Relaxed structures: CaNbIr2Al

In CaNbIr2Al, a fraction x of the Al atoms was replaced by Zn. Every composition used one cell of 15 atoms with 3 of these sites, and the atoms and the lattice relaxed.

CaNbIr2Al (F222), relaxed in r2SCAN (our DFT code):
{"group": "F222", "cell": {"a": 5.893, "b": 5.894, "c": 11.093}, "sites": [["Al", "4c", 0.25, 0.25, 0.25], ["Ca", "4a", 0, 0, 0], ["Ir", "8g", 0, 0, 0.3844], ["Nb", "4d", 0.25, 0.25, 0.75]]}

CaNbIr2Al (F222), relaxed in PBEsol (VASP):
{"group": "F222", "cell": {"a": 5.851, "b": 5.852, "c": 11.066}, "sites": [["Al", "4c", 0.25, 0.25, 0.25], ["Ca", "4a", 0, 0, 0], ["Ir", "8g", 0, 0, 0.3849], ["Nb", "4d", 0.25, 0.25, 0.75]]}

CaNbIr2Al (F222), relaxed in PBEsol+SOC (our DFT code):
{"group": "F222", "cell": {"a": 5.848, "b": 5.85, "c": 11.06}, "sites": [["Al", "4c", 0.25, 0.25, 0.25], ["Ca", "4a", 0, 0, 0], ["Ir", "8g", 0, 0, 0.3851], ["Nb", "4d", 0.25, 0.25, 0.75]]}

CaNbIr2Al (F222), relaxed in r2SCAN+SOC (our DFT code):
{"group": "F222", "cell": {"a": 5.889, "b": 5.89, "c": 11.092}, "sites": [["Al", "4c", 0.25, 0.25, 0.25], ["Ca", "4a", 0, 0, 0], ["Ir", "8g", 0, 0, 0.3847], ["Nb", "4d", 0.25, 0.25, 0.75]]}

Ca3Nb3Ir6Al2Zn (F222), relaxed in PBEsol (VASP):
{"group": "F222", "cell": {"a": 5.835, "b": 11.098, "c": 17.49}, "sites": [["Al", "8h", 0.25, 0.25, 0.0826], ["Ca", "4b", 0, 0, 0.5], ["Ca", "8g", 0, 0, 0.1675], ["Ir", "8f", 0, 0.1153, 0], ["Ir", "16k", 0.0059, 0.1137, 0.3352], ["Nb", "4c", 0.25, 0.25, 0.25], ["Nb", "8h", 0.25, 0.25, 0.5844], ["Zn", "4d", 0.25, 0.25, 0.75]]}

Ca3Nb3Ir6Al2Zn (F222), relaxed in PBEsol+SOC (our DFT code):
{"group": "F222", "cell": {"a": 5.833, "b": 11.09, "c": 17.486}, "sites": [["Al", "8h", 0.25, 0.25, 0.0826], ["Ca", "4b", 0, 0, 0.5], ["Ca", "8g", 0, 0, 0.1675], ["Ir", "8f", 0, 0.115, 0], ["Ir", "16k", 0.0056, 0.1134, 0.3351], ["Nb", "4c", 0.25, 0.25, 0.25], ["Nb", "8h", 0.25, 0.25, 0.5843], ["Zn", "4d", 0.25, 0.25, 0.75]]}

Ca3Nb3Ir6Al2Zn (F222), relaxed in r2SCAN+SOC (our DFT code):
{"group": "F222", "cell": {"a": 5.876, "b": 11.118, "c": 17.617}, "sites": [["Al", "8h", 0.25, 0.25, 0.0827], ["Ca", "4b", 0, 0, 0.5], ["Ca", "8g", 0, 0, 0.1674], ["Ir", "8f", 0, 0.1154, 0], ["Ir", "16k", 0.0059, 0.1138, 0.3352], ["Nb", "4c", 0.25, 0.25, 0.25], ["Nb", "8h", 0.25, 0.25, 0.5842], ["Zn", "4d", 0.25, 0.25, 0.75]]}

Ca3Nb3Ir6AlZn2 (F222), relaxed in PBEsol (VASP):
{"group": "F222", "cell": {"a": 5.809, "b": 11.14, "c": 17.432}, "sites": [["Al", "4c", 0.25, 0.25, 0.25], ["Ca", "4a", 0, 0, 0], ["Ca", "8g", 0, 0, 0.3343], ["Ir", "8f", 0, 0.1121, 0.5], ["Ir", "16k", 0.0056, 0.1138, 0.1686], ["Nb", "4d", 0.25, 0.25, 0.75], ["Nb", "8h", 0.25, 0.25, 0.0824], ["Zn", "8h", 0.25, 0.25, 0.5841]]}

Ca3Nb3Ir6AlZn2 (F222), relaxed in PBEsol+SOC (our DFT code):
{"group": "F222", "cell": {"a": 5.809, "b": 11.134, "c": 17.422}, "sites": [["Al", "4c", 0.25, 0.25, 0.25], ["Ca", "4a", 0, 0, 0], ["Ca", "8g", 0, 0, 0.3343], ["Ir", "8f", 0, 0.1119, 0.5], ["Ir", "16k", 0.0053, 0.1135, 0.1685], ["Nb", "4d", 0.25, 0.25, 0.75], ["Nb", "8h", 0.25, 0.25, 0.0825], ["Zn", "8h", 0.25, 0.25, 0.584]]}

Ca3Nb3Ir6AlZn2 (F222), relaxed in r2SCAN+SOC (our DFT code):
{"group": "F222", "cell": {"a": 5.857, "b": 11.154, "c": 17.566}, "sites": [["Al", "4c", 0.25, 0.25, 0.25], ["Ca", "4a", 0, 0, 0], ["Ca", "8g", 0, 0, 0.3342], ["Ir", "8f", 0, 0.1122, 0.5], ["Ir", "16k", 0.0056, 0.1139, 0.1686], ["Nb", "4d", 0.25, 0.25, 0.75], ["Nb", "8h", 0.25, 0.25, 0.0827], ["Zn", "8h", 0.25, 0.25, 0.584]]}

CaNbIr2Zn (F222), relaxed in r2SCAN (our DFT code):
{"group": "F222", "cell": {"a": 5.828, "b": 5.83, "c": 11.22}, "sites": [["Ca", "4a", 0, 0, 0], ["Ir", "8g", 0, 0, 0.3875], ["Nb", "4c", 0.25, 0.25, 0.25], ["Zn", "4d", 0.25, 0.25, 0.75]]}

CaNbIr2Zn (F222), relaxed in PBEsol (VASP):
{"group": "F222", "cell": {"a": 5.777, "b": 5.781, "c": 11.206}, "sites": [["Ca", "4a", 0, 0, 0], ["Ir", "8g", 0, 0, 0.388], ["Nb", "4c", 0.25, 0.25, 0.25], ["Zn", "4d", 0.25, 0.25, 0.75]]}

CaNbIr2Zn (F222), relaxed in PBEsol+SOC (our DFT code):
{"group": "F222", "cell": {"a": 5.78, "b": 5.781, "c": 11.191}, "sites": [["Ca", "4a", 0, 0, 0], ["Ir", "8g", 0, 0, 0.3882], ["Nb", "4c", 0.25, 0.25, 0.25], ["Zn", "4d", 0.25, 0.25, 0.75]]}

CaNbIr2Zn (F222), relaxed in r2SCAN+SOC (our DFT code):
{"group": "F222", "cell": {"a": 5.831, "b": 5.832, "c": 11.211}, "sites": [["Ca", "4a", 0, 0, 0], ["Ir", "8g", 0, 0, 0.3879], ["Nb", "4c", 0.25, 0.25, 0.25], ["Zn", "4d", 0.25, 0.25, 0.75]]}
